Tetragonal Sr2In2O5 from first principles

This crystal was derived from Ba2In2O5 (I-42m) by replacing Ba by Sr.

How was it computed?
Our DFT code relaxed the cell in r2SCAN, with our DFT code's soft PAW datasets, plane waves to 500 eV, Gaussian smearing of 0.02 eV. That geometry also served for G0W0@r2SCAN (VASP). A copy was also relaxed with PBEsol (our DFT code).

Computing times, on virtual CPUs of a shared AMD EPYC server
Method | k-points | One run
r2SCAN (our DFT code) | 6×6×6 | 42 s on 1 CPU
PBEsol (our DFT code) | 6×6×6 | 22 s on 1 CPU
r2SCAN+D4 (our DFT code) | 6×6×6 | 32 s on 1 CPU
DSH (VASP) | 3×3×3 | not given
HSE06 (our DFT code) | 3×3×3 | 36 s on 1 CPU
G0W0@r2SCAN (VASP) | 4×4×4 | not given
evGW0@r2SCAN (VASP) | 3×3×3 | not given
One run is the wall time to compute the 9-atom cell from scratch, at fixed geometry with those k-points, plus any analysis of its bands, orbitals and charges, which differs between methods. One run of DSH (VASP) leaves out the run for its permittivity. Semilocal runs correct the energies, forces and stresses of HSE06 (our DFT code) for a coarse k-mesh, and a single run's time leaves them out.

The G0W0@r2SCAN gap is rough, as its basis and k-mesh aren't fully converged.

Where are the atoms?
data_Sr2In2O5
_symmetry_space_group_name_H-M 'I-42m'
_symmetry_Int_Tables_number 121
_cell_length_a 5.441
_cell_length_b 5.441
_cell_length_c 9.788
_cell_angle_alpha 90
_cell_angle_beta 90
_cell_angle_gamma 90
loop_
_atom_site_label
_atom_site_fract_x
_atom_site_fract_y
_atom_site_fract_z
O1 0 0 0
O2 0.2818 0.2818 0.1628
In1 0 0 0.2166
Sr1 0 0.5 0

What is known of its stability?
At 0 K, r2SCAN finds no imaginary vibration at the zone centre, though the machine-learned potential MACE-MPA-0 finds a vibration that is very soft or unstable.

What does the calculation predict?
Property | r2SCAN | G0W0@r2SCAN | PBEsol
Band gap (eV) | 2.11 | 3.02 | 1.55
Formation energy (eV/atom) | −2.269 | n/a | −2.093
Volume per atom (Å³) | 16.10 | n/a | 15.90
Mean static permittivity | 11.2 | n/a | 11.7
Bulk modulus (GPa) | n/a | n/a | 107
Harmonic-mean electron mass (m_e) | 0.324 | n/a | 0.299

In r2SCAN the gap is indirect; the valence edge is mainly O p. The self-consistent evGW0@r2SCAN in the program VASP gives a band gap of 3.10 eV. The hybrid DSH in the program VASP disagrees on the band gap, giving 4.19 eV.